Relaxed structures: LiFeBr4

In LiFeBr4, every Fe atom was replaced by Ni or Ru. Each began in the structure of LiFeBr4, and the atoms and the lattice relaxed within its symmetry.

LiFeBr4 (I-4), spin-polarized, relaxed in HSE06 (our DFT code):
{"group": "I-4", "cell": {"a": 6.254, "c": 10.724}, "sites": [["Br", "8g", 0.2132, 0.2739, 0.8737], ["Fe", "2d", 0, 0.5, 0.75], ["Li", "2a", 0, 0, 0]]}

LiFeBr4 (I-4), spin-polarized, relaxed in AM05 (VASP):
{"group": "I-4", "cell": {"a": 6.474, "c": 10.597}, "sites": [["Br", "8g", 0.1985, 0.278, 0.8743], ["Fe", "2d", 0, 0.5, 0.75], ["Li", "2a", 0, 0, 0]]}

LiFeBr4 (I-4), spin-polarized, relaxed in r2SCAN+rVV10 (our DFT code) (doubtful: it relaxed to a cell whose proportions differ from the given one's by over 8%):
{"group": "I-4", "cell": {"a": 5.698, "c": 10.861}, "sites": [["Br", "8g", 0.2303, 0.7505, 0.6281], ["Fe", "2d", 0, 0.5, 0.75], ["Li", "2a", 0, 0, 0]]}

LiFeBr4 (I-4), spin-polarized, relaxed in SCAN+rVV10 (VASP) (doubtful: it relaxed to a cell whose proportions differ from the given one's by over 8%):
{"group": "I-4", "cell": {"a": 5.694, "c": 10.826}, "sites": [["Br", "8g", 0.2298, 0.7496, 0.6281], ["Fe", "2d", 0, 0.5, 0.75], ["Li", "2a", 0, 0, 0]]}

LiFeBr4 (I-4), spin-polarized, relaxed in r2SCAN0 (our DFT code):
{"group": "I-4", "cell": {"a": 5.941, "c": 10.851}, "sites": [["Br", "8g", 0.2277, 0.7333, 0.6275], ["Fe", "2d", 0, 0.5, 0.75], ["Li", "2a", 0, 0, 0]]}

LiNiBr4 (I-4), spin-polarized, not the ground state, relaxed in PBEsol (our DFT code):
{"group": "I-4", "cell": {"a": 5.864, "c": 10.066}, "sites": [["Br", "8g", 0.213, 0.7428, 0.6228], ["Li", "2a", 0, 0, 0], ["Ni", "2d", 0, 0.5, 0.75]]}

LiNiBr4 (I-4), spin-polarized, not the ground state, relaxed in r2SCAN (our DFT code):
{"group": "I-4", "cell": {"a": 5.922, "c": 10.447}, "sites": [["Br", "8g", 0.2183, 0.7361, 0.626], ["Li", "2a", 0, 0, 0], ["Ni", "2d", 0, 0.5, 0.75]]}

LiNiBr4 (I-4), spin-polarized, not the ground state, relaxed in r2SCAN+rVV10 (our DFT code) (doubtful: it relaxed to a cell whose proportions differ from the given one's by over 8%):
{"group": "I-4", "cell": {"a": 5.727, "c": 10.411}, "sites": [["Br", "8g", 0.2214, 0.7488, 0.6267], ["Li", "2a", 0, 0, 0], ["Ni", "2d", 0, 0.5, 0.75]]}

LiNiBr4 (I-4), spin-polarized, not the ground state, relaxed in SCAN+rVV10 (VASP) (doubtful: it relaxed to a cell whose proportions differ from the given one's by over 8%):
{"group": "I-4", "cell": {"a": 5.689, "c": 10.456}, "sites": [["Br", "8g", 0.2217, 0.7494, 0.6269], ["Li", "2a", 0, 0, 0], ["Ni", "2d", 0, 0.5, 0.75]]}

LiNiBr4 (I-4), spin-polarized, not the ground state, relaxed in r2SCAN0 (our DFT code):
{"group": "I-4", "cell": {"a": 5.963, "c": 10.45}, "sites": [["Br", "8g", 0.2185, 0.7309, 0.6265], ["Li", "2a", 0, 0, 0], ["Ni", "2d", 0, 0.5, 0.75]]}

LiRuBr4 (I-4), spin-polarized, relaxed in PBEsol (our DFT code) (doubtful: a missing or small moment may come from starting with too little spin, or none):
{"group": "I-4", "cell": {"a": 5.642, "c": 11.585}, "sites": [["Br", "8g", 0.1963, 0.7369, 0.6107], ["Li", "2a", 0, 0, 0], ["Ru", "2d", 0, 0.5, 0.75]]}

LiRuBr4 (I-4), spin-polarized, relaxed in r2SCAN (our DFT code) (doubtful: a missing or small moment may come from starting with too little spin, or none):
{"group": "I-4", "cell": {"a": 5.648, "c": 12.023}, "sites": [["Br", "8g", 0.2071, 0.7343, 0.6155], ["Li", "2a", 0, 0, 0], ["Ru", "2d", 0, 0.5, 0.75]]}

LiRuBr4 (I-4), spin-polarized, relaxed in AM05 (VASP) (doubtful: a missing or small moment may come from starting with too little spin, or none):
{"group": "I-4", "cell": {"a": 5.952, "c": 11.635}, "sites": [["Br", "8g", 0.1956, 0.7172, 0.6116], ["Li", "2a", 0, 0, 0], ["Ru", "2d", 0, 0.5, 0.75]]}

LiRuBr4 (I-4), spin-polarized, relaxed in r2SCAN+rVV10 (our DFT code) (doubtful: a missing or small moment may come from starting with too little spin, or none):
{"group": "I-4", "cell": {"a": 5.464, "c": 12.033}, "sites": [["Br", "8g", 0.2125, 0.7448, 0.6166], ["Li", "2a", 0, 0, 0], ["Ru", "2d", 0, 0.5, 0.75]]}

LiRuBr4 (I-4), spin-polarized, relaxed in SCAN+rVV10 (VASP) (doubtful: a missing or small moment may come from starting with too little spin, or none):
{"group": "I-4", "cell": {"a": 5.457, "c": 12.036}, "sites": [["Br", "8g", 0.2132, 0.7445, 0.6169], ["Li", "2a", 0, 0, 0], ["Ru", "2d", 0, 0.5, 0.75]]}

LiRuBr4 (I-4), spin-polarized, relaxed in r2SCAN0 (our DFT code) (doubtful: a missing or small moment may come from starting with too little spin, or none):
{"group": "I-4", "cell": {"a": 5.656, "c": 12.08}, "sites": [["Br", "8g", 0.2078, 0.731, 0.6164], ["Li", "2a", 0, 0, 0], ["Ru", "2d", 0, 0.5, 0.75]]}
